Crystal record: Ba3Br2Cl4 (Amm2)

This crystal was derived from BaBr2 (P-62m) by replacing 66.7% of the Br by Cl in an ordered pattern.

How was it computed?
The geometry is from r2SCAN (our DFT code, 500 eV cutoff) under symmetry constraints. Single-point runs followed with the hybrid HSE06 (Quantum ESPRESSO). Values from PBEsol (our DFT code) and the machine-learned potential MACE-MPA-0+D3(BJ) follow a separate relaxation.

Computing times, on virtual CPUs of a shared AMD EPYC server
Method | k-points | One run
r2SCAN (our DFT code) | 4×4×5 | 58 s on 1 CPU
PBEsol (our DFT code) | 4×4×5 | 41 s on 1 CPU
r2SCAN+D3(BJ)-ATM (our DFT code) | 4×4×5 | 30 s on 1 CPU
TASK (VASP) | 4×4×5 | not given
HSE06 (Quantum ESPRESSO) | 2×2×3 | not given
revPBE0 (our DFT code) | 2×2×3 | 49 s on 1 CPU
HSE06+BSE (VASP) | 3×3×5 | not given
MACE-MPA-0+D3(BJ) | n/a | under 1 s on 1 CPU
One run is the wall time to compute the 9-atom cell from scratch, at fixed geometry with those k-points, plus any analysis of its bands, orbitals and charges, which differs between methods. The time of a method with +BSE in its name includes its semilocal bands and screening, but not the run whose gap it borrows.

The formation energy's elemental references include the Br2 molecule.

Where are the atoms?
Orthorhombic, Amm2 (No. 38), with a = 4.726 Å, b = 14.695 Å, c = 8.219 Å
Cl 4d (0, 0.1939, 0.222), 2a (0, 0, 0.584), 2b (1/2, 0, 0.252)
Br 4e (1/2, 0.3686, 0.371)
Ba 2a (0, 0, 0.009), 4e (1/2, 0.1598, 0.485)

What is known of its stability?
At 0 K, r2SCAN finds no imaginary vibration at the zone centre, though PBEsol finds almost no stiffness against one strain. Its r2SCAN energy of mixing from BaBr2 and BaCl2 in the P-62m structure is +36 meV/atom.

What does the calculation predict?
Property | r2SCAN | HSE06 | PBEsol | MACE-MPA-0+D3(BJ)
Band gap (eV) | 4.89 | 5.52 | 4.25 | n/a
Formation energy (eV/atom) | −2.817 | n/a | −2.530 | −2.696
Volume per atom (Å³) | 31.71 | n/a | 30.23 | 31.47
Mean static permittivity | 12.3 | n/a | 13.1 | n/a
Harmonic-mean electron mass (m_e) | 0.642 | n/a | 0.624 | n/a
Mean electronic permittivity | 3.15 | n/a | 3.50 | n/a

In r2SCAN the gap is direct; the valence edge is mainly Cl p and Br p; the conduction edge is mainly Ba d. Excitons were added by the Bethe-Salpeter equation (HSE06+BSE, in VASP), on PBEsol bands moved rigidly to the gap of HSE06. The equation's k-mesh and limited bands can put its refractive index 5% off, or 10% near the absorption edge. HSE06's gap is often 1 to 3 eV too narrow in a wide-gap crystal, and about 1 eV in a thin film, which puts the excitons too low by as much, and an index up to 15% too high. In HSE06+BSE, the mean refractive index at 589 nm is 1.99.